Crystal record: La4PTeSe2 (P2/m)

The starting structure is a calculated one from the Alexandria database (agm004821211).

Method
r2SCAN: meta-GGA DFT (VASP), gave the structure
PBEsol: plane-wave DFT (Quantum ESPRESSO), relaxed for itself
MACE-MPA-0: machine-learned potential, relaxed for itself
BEEF-vdW: plane-wave DFT (VASP), at the r2SCAN geometry

Computing times, on virtual CPUs of a shared Intel Xeon server
Method | k-points | One run
r2SCAN (VASP) | 6×9×6 | not given
PBEsol (Quantum ESPRESSO) | 6×9×6 | 5.8 min on 8 CPUs
BEEF-vdW (VASP) | 6×9×6 | not given
MACE-MPA-0 | n/a | under 1 s on 1 CPU
One run is the wall time to compute the 8-atom cell from scratch, at fixed geometry with those k-points, plus any analysis of its bands, orbitals and charges, which differs between methods.

The formation energy's elemental references include orthorhombic P. BEEF-vdW is a GGA with nonlocal correlation for dispersion forces, fitted with surface chemistry in mind. The density of states is a broadened average over interpolated bands, and can be 20% or more from the value at the Fermi level itself.

Structure
The crystal is monoclinic (P2/m). Its primitive cell in POSCAR format:
La4PTeSe2
1.0
7.5331 0 -0.0049
0 4.3565 0
-2.5222 0 7.2522
P Se Te La
1 2 1 4
Direct
0 0 0
0.5 0.5 0
0.5 0 0.5
0 0.5 0.5
0.2559 0 0.7741
0.7441 0 0.2259
0.2416 0.5 0.228
0.7584 0.5 0.772

Properties
Property | Method and value
Formation energy (eV/atom) | r2SCAN gives −2.077, PBEsol gives −1.824, MACE-MPA-0 gives −1.835
Volume per atom (Å³) | r2SCAN gives 29.74, PBEsol gives 28.50, MACE-MPA-0 gives 29.62
Bulk modulus (GPa) | MACE-MPA-0 gives 63
Density of states within 0.4 eV of E_F (states/eV per atom) | r2SCAN gives 0.47, PBEsol gives 0.47, BEEF-vdW gives 0.59

It has no band gap in r2SCAN, and the states at the Fermi level are mainly La d and La f.

Stability
At 0 K, MACE-MPA-0 finds no imaginary vibration in a supercell of 16 atoms.